Relaxed structures: Rb2PdF5

Biaxial strain was applied to Rb2PdF5 in the (100) plane. Positive strain is tensile. Indices refer to the conventional cell of the ordered crystal (P4/mmm). The atoms and the rest of the lattice relaxed, so that the only stress is the imposed one.

Rb2PdF5 (P4/mmm), relaxed in r2SCAN+SOC (our DFT code):
{"group": "P4/mmm", "cell": {"a": 6.048, "c": 4.222}, "sites": [["F", "1b", 0, 0, 0.5], ["F", "4j", 0.2292, 0.2292, 0], ["Pd", "1a", 0, 0, 0], ["Rb", "2e", 0, 0.5, 0.5]]}

Rb2PdF5 (P4/mmm), relaxed in HSE06 (our DFT code):
{"group": "P4/mmm", "cell": {"a": 6.177, "c": 4.226}, "sites": [["F", "1b", 0, 0, 0.5], ["F", "4j", 0.2229, 0.2229, 0], ["Pd", "1a", 0, 0, 0], ["Rb", "2e", 0, 0.5, 0.5]]}

Rb2PdF5 (P4/mmm), relaxed in rev-vdW-DF2 (CP2K):
{"group": "P4/mmm", "cell": {"a": 6.066, "c": 4.27}, "sites": [["F", "1b", 0, 0, 0.5], ["F", "4j", 0.2316, 0.2316, 0], ["Pd", "1a", 0, 0, 0], ["Rb", "2e", 0, 0.5, 0.5]]}

Rb2PdF5 (P4/mmm), -2.4% biaxial strain in the (100) plane, relaxed in r2SCAN (our DFT code):
{"group": "Pmmm", "cell": {"a": 4.119, "b": 5.902, "c": 6.124}, "sites": [["F", "1b", 0.5, 0, 0], ["F", "4u", 0, 0.2328, 0.2287], ["Pd", "1a", 0, 0, 0], ["Rb", "1d", 0.5, 0, 0.5], ["Rb", "1f", 0.5, 0.5, 0]]}

Rb2PdF5 (P4/mmm), -2.4% biaxial strain in the (100) plane, relaxed in PBEsol (our DFT code):
{"group": "Pmmm", "cell": {"a": 4.114, "b": 5.899, "c": 6.12}, "sites": [["F", "1b", 0.5, 0, 0], ["F", "4u", 0, 0.2325, 0.2284], ["Pd", "1a", 0, 0, 0], ["Rb", "1d", 0.5, 0, 0.5], ["Rb", "1f", 0.5, 0.5, 0]]}

Rb2PdF5 (P4/mmm), -2.4% biaxial strain in the (100) plane, relaxed in r2SCAN+SOC (our DFT code):
{"group": "Pmmm", "cell": {"a": 4.121, "b": 5.903, "c": 6.125}, "sites": [["F", "1b", 0.5, 0, 0], ["F", "4u", 0, 0.2328, 0.2287], ["Pd", "1a", 0, 0, 0], ["Rb", "1d", 0.5, 0, 0.5], ["Rb", "1f", 0.5, 0.5, 0]]}

Rb2PdF5 (P4/mmm), -2.4% biaxial strain in the (100) plane, relaxed in HSE06 (our DFT code):
{"group": "Pmmm", "cell": {"a": 4.125, "b": 6.029, "c": 6.248}, "sites": [["F", "1b", 0.5, 0, 0], ["F", "4u", 0, 0.2268, 0.2224], ["Pd", "1a", 0, 0, 0], ["Rb", "1d", 0.5, 0, 0.5], ["Rb", "1f", 0.5, 0.5, 0]]}

Rb2PdF5 (P4/mmm), -2.4% biaxial strain in the (100) plane, relaxed in rev-vdW-DF2 (CP2K):
{"group": "Pmmm", "cell": {"a": 4.167, "b": 5.921, "c": 6.148}, "sites": [["F", "1b", 0.5, 0, 0], ["F", "4u", 0, 0.2343, 0.2315], ["Pd", "1a", 0, 0, 0], ["Rb", "1d", 0.5, 0, 0.5], ["Rb", "1f", 0.5, 0.5, 0]]}

Rb2PdF5 (P4/mmm), -1.2% biaxial strain in the (100) plane, relaxed in r2SCAN (our DFT code):
{"group": "Pmmm", "cell": {"a": 4.17, "b": 5.974, "c": 6.084}, "sites": [["F", "1b", 0.5, 0, 0], ["F", "4u", 0, 0.231, 0.2289], ["Pd", "1a", 0, 0, 0], ["Rb", "1d", 0.5, 0, 0.5], ["Rb", "1f", 0.5, 0.5, 0]]}

Rb2PdF5 (P4/mmm), -1.2% biaxial strain in the (100) plane, relaxed in PBEsol (our DFT code):
{"group": "Pmmm", "cell": {"a": 4.165, "b": 5.972, "c": 6.08}, "sites": [["F", "1b", 0.5, 0, 0], ["F", "4u", 0, 0.2307, 0.2286], ["Pd", "1a", 0, 0, 0], ["Rb", "1d", 0.5, 0, 0.5], ["Rb", "1f", 0.5, 0.5, 0]]}

Rb2PdF5 (P4/mmm), -1.2% biaxial strain in the (100) plane, relaxed in r2SCAN+SOC (our DFT code):
{"group": "Pmmm", "cell": {"a": 4.171, "b": 5.975, "c": 6.085}, "sites": [["F", "1b", 0.5, 0, 0], ["F", "4u", 0, 0.231, 0.2289], ["Pd", "1a", 0, 0, 0], ["Rb", "1d", 0.5, 0, 0.5], ["Rb", "1f", 0.5, 0.5, 0]]}

Rb2PdF5 (P4/mmm), -1.2% biaxial strain in the (100) plane, relaxed in HSE06 (our DFT code):
{"group": "Pmmm", "cell": {"a": 4.176, "b": 6.103, "c": 6.211}, "sites": [["F", "1b", 0.5, 0, 0], ["F", "4u", 0, 0.2249, 0.2227], ["Pd", "1a", 0, 0, 0], ["Rb", "1d", 0.5, 0, 0.5], ["Rb", "1f", 0.5, 0.5, 0]]}

Rb2PdF5 (P4/mmm), -1.2% biaxial strain in the (100) plane, relaxed in rev-vdW-DF2 (CP2K):
{"group": "Pmmm", "cell": {"a": 4.219, "b": 5.994, "c": 6.109}, "sites": [["F", "1b", 0.5, 0, 0], ["F", "4u", 0, 0.2326, 0.2317], ["Pd", "1a", 0, 0, 0], ["Rb", "1d", 0.5, 0, 0.5], ["Rb", "1f", 0.5, 0.5, 0]]}

Rb2PdF5 (P4/mmm), +1.2% biaxial strain in the (100) plane, relaxed in r2SCAN (our DFT code):
{"group": "Pmmm", "cell": {"a": 4.271, "b": 6.013, "c": 6.12}, "sites": [["F", "1b", 0.5, 0, 0], ["F", "4u", 0, 0.2294, 0.2272], ["Pd", "1a", 0, 0, 0], ["Rb", "1d", 0.5, 0, 0.5], ["Rb", "1f", 0.5, 0.5, 0]]}

Rb2PdF5 (P4/mmm), +1.2% biaxial strain in the (100) plane, relaxed in PBEsol (our DFT code):
{"group": "Pmmm", "cell": {"a": 4.266, "b": 6.012, "c": 6.117}, "sites": [["F", "1b", 0.5, 0, 0], ["F", "4u", 0, 0.229, 0.2269], ["Pd", "1a", 0, 0, 0], ["Rb", "1d", 0.5, 0, 0.5], ["Rb", "1f", 0.5, 0.5, 0]]}

Rb2PdF5 (P4/mmm), +1.2% biaxial strain in the (100) plane, relaxed in r2SCAN+SOC (our DFT code):
{"group": "Pmmm", "cell": {"a": 4.273, "b": 6.014, "c": 6.12}, "sites": [["F", "1b", 0.5, 0, 0], ["F", "4u", 0, 0.2294, 0.2272], ["Pd", "1a", 0, 0, 0], ["Rb", "1d", 0.5, 0, 0.5], ["Rb", "1f", 0.5, 0.5, 0]]}

Rb2PdF5 (P4/mmm), +1.2% biaxial strain in the (100) plane, relaxed in HSE06 (our DFT code):
{"group": "Pmmm", "cell": {"a": 4.277, "b": 6.145, "c": 6.251}, "sites": [["F", "1b", 0.5, 0, 0], ["F", "4u", 0, 0.2232, 0.2209], ["Pd", "1a", 0, 0, 0], ["Rb", "1d", 0.5, 0, 0.5], ["Rb", "1f", 0.5, 0.5, 0]]}

Rb2PdF5 (P4/mmm), +1.2% biaxial strain in the (100) plane, relaxed in rev-vdW-DF2 (CP2K):
{"group": "Pmmm", "cell": {"a": 4.321, "b": 6.036, "c": 6.14}, "sites": [["F", "1b", 0.5, 0, 0], ["F", "4u", 0, 0.2313, 0.2302], ["Pd", "1a", 0, 0, 0], ["Rb", "1d", 0.5, 0, 0.5], ["Rb", "1f", 0.5, 0.5, 0]]}

Rb2PdF5 (P4/mmm), +2.4% biaxial strain in the (100) plane, relaxed in r2SCAN (our DFT code):
{"group": "Pmmm", "cell": {"a": 4.322, "b": 5.982, "c": 6.192}, "sites": [["F", "1b", 0.5, 0, 0], ["F", "4u", 0, 0.2297, 0.2252], ["Pd", "1a", 0, 0, 0], ["Rb", "1d", 0.5, 0, 0.5], ["Rb", "1f", 0.5, 0.5, 0]]}

Rb2PdF5 (P4/mmm), +2.4% biaxial strain in the (100) plane, relaxed in PBEsol (our DFT code):
{"group": "Pmmm", "cell": {"a": 4.317, "b": 5.982, "c": 6.189}, "sites": [["F", "1b", 0.5, 0, 0], ["F", "4u", 0, 0.2292, 0.2249], ["Pd", "1a", 0, 0, 0], ["Rb", "1d", 0.5, 0, 0.5], ["Rb", "1f", 0.5, 0.5, 0]]}

Rb2PdF5 (P4/mmm), +2.4% biaxial strain in the (100) plane, relaxed in r2SCAN+SOC (our DFT code):
{"group": "Pmmm", "cell": {"a": 4.323, "b": 5.983, "c": 6.193}, "sites": [["F", "1b", 0.5, 0, 0], ["F", "4u", 0, 0.2297, 0.2252], ["Pd", "1a", 0, 0, 0], ["Rb", "1d", 0.5, 0, 0.5], ["Rb", "1f", 0.5, 0.5, 0]]}

Rb2PdF5 (P4/mmm), +2.4% biaxial strain in the (100) plane, relaxed in HSE06 (our DFT code):
{"group": "Pmmm", "cell": {"a": 4.328, "b": 6.115, "c": 6.325}, "sites": [["F", "1b", 0.5, 0, 0], ["F", "4u", 0, 0.2235, 0.2189], ["Pd", "1a", 0, 0, 0], ["Rb", "1d", 0.5, 0, 0.5], ["Rb", "1f", 0.5, 0.5, 0]]}

Rb2PdF5 (P4/mmm), +2.4% biaxial strain in the (100) plane, relaxed in rev-vdW-DF2 (CP2K):
{"group": "Pmmm", "cell": {"a": 4.372, "b": 6.023, "c": 6.213}, "sites": [["F", "1b", 0.5, 0, 0], ["F", "4u", 0, 0.2316, 0.227], ["Pd", "1a", 0, 0, 0], ["Rb", "1d", 0.5, 0, 0.5], ["Rb", "1f", 0.5, 0.5, 0]]}

Rb2PdF5 (P4/mmm), +2.4% biaxial strain in the (100) plane, other dimensions held, relaxed in r2SCAN (our DFT code):
{"group": "Pmmm", "cell": {"a": 4.322, "b": 6.047, "c": 6.192}, "sites": [["F", "1b", 0.5, 0, 0], ["F", "4u", 0, 0.2279, 0.2248], ["Pd", "1a", 0, 0, 0], ["Rb", "1d", 0.5, 0, 0.5], ["Rb", "1f", 0.5, 0.5, 0]]}

Rb2PdF5 (P4/mmm), +2.4% biaxial strain in the (100) plane, other dimensions held, relaxed in PBEsol (our DFT code):
{"group": "Pmmm", "cell": {"a": 4.317, "b": 6.044, "c": 6.189}, "sites": [["F", "1b", 0.5, 0, 0], ["F", "4u", 0, 0.2275, 0.2244], ["Pd", "1a", 0, 0, 0], ["Rb", "1d", 0.5, 0, 0.5], ["Rb", "1f", 0.5, 0.5, 0]]}

Rb2PdF5 (P4/mmm), +2.4% biaxial strain in the (100) plane, other dimensions held, relaxed in r2SCAN+SOC (our DFT code):
{"group": "Pmmm", "cell": {"a": 4.323, "b": 6.048, "c": 6.193}, "sites": [["F", "1b", 0.5, 0, 0], ["F", "4u", 0, 0.2279, 0.2248], ["Pd", "1a", 0, 0, 0], ["Rb", "1d", 0.5, 0, 0.5], ["Rb", "1f", 0.5, 0.5, 0]]}

Rb2PdF5 (P4/mmm), +2.4% biaxial strain in the (100) plane, other dimensions held, relaxed in HSE06 (our DFT code):
{"group": "Pmmm", "cell": {"a": 4.328, "b": 6.177, "c": 6.325}, "sites": [["F", "1b", 0.5, 0, 0], ["F", "4u", 0, 0.2218, 0.2186], ["Pd", "1a", 0, 0, 0], ["Rb", "1d", 0.5, 0, 0.5], ["Rb", "1f", 0.5, 0.5, 0]]}

Rb2PdF5 (P4/mmm), +2.4% biaxial strain in the (100) plane, other dimensions held, relaxed in rev-vdW-DF2 (CP2K):
{"group": "Pmmm", "cell": {"a": 4.372, "b": 6.067, "c": 6.213}, "sites": [["F", "1b", 0.5, 0, 0], ["F", "4u", 0, 0.2305, 0.2268], ["Pd", "1a", 0, 0, 0], ["Rb", "1d", 0.5, 0, 0.5], ["Rb", "1f", 0.5, 0.5, 0]]}
